Relaxed structures: W2Se3Te

A uniaxial stress strained a sheet of W2Se3Te in its plane, at right angles to a shortest lattice vector. Positive strain is tensile. The atoms and the rest of the lattice relaxed, so that the only stress is the imposed one.

A sheet of W2Se3Te, +0.75% uniaxial strain in its plane, at right angles to a shortest lattice vector, relaxed in PBE (VASP):
6
Lattice="0 3.3755 0 -5.8855 0 0 0 0 16.5754" pbc="T T F"
Te -1.971 0 6.508
Se -4.91 1.688 6.737
W -3.954 0 8.396
W -0.958 1.688 8.399
Se -1.974 0 10.025
Se -4.904 1.688 10.071

A sheet of W2Se3Te, +1.5% uniaxial strain in its plane, at right angles to a shortest lattice vector, relaxed in PBE (VASP):
6
Lattice="0 3.3712 0 -5.9293 0 0 0 0 16.5754" pbc="T T F"
Te -1.987 0 6.513
Se -4.948 1.686 6.74
W -3.982 0 8.395
W -0.961 1.686 8.399
Se -1.99 0 10.02
Se -4.942 1.686 10.068

A sheet of W2Se3Te, +2.25% uniaxial strain in its plane, at right angles to a shortest lattice vector, relaxed in PBE (VASP):
6
Lattice="0 3.3671 0 -5.9731 0 0 0 0 16.5754" pbc="T T F"
Te -2.003 0 6.518
Se -4.986 1.684 6.743
W -4.011 0 8.395
W -0.964 1.684 8.399
Se -2.006 0 10.015
Se -4.979 1.684 10.065

A sheet of W2Se3Te, +2.25% uniaxial strain in its plane, at right angles to a shortest lattice vector, other dimensions held, relaxed in PBE (VASP):
6
Lattice="0 3.38 0 -5.9731 0 0 0 0 16.5754" pbc="T T F"
Te -2.002 0 6.521
Se -4.985 1.69 6.745
W -4.012 0 8.395
W -0.965 1.69 8.399
Se -2.005 0 10.013
Se -4.979 1.69 10.063
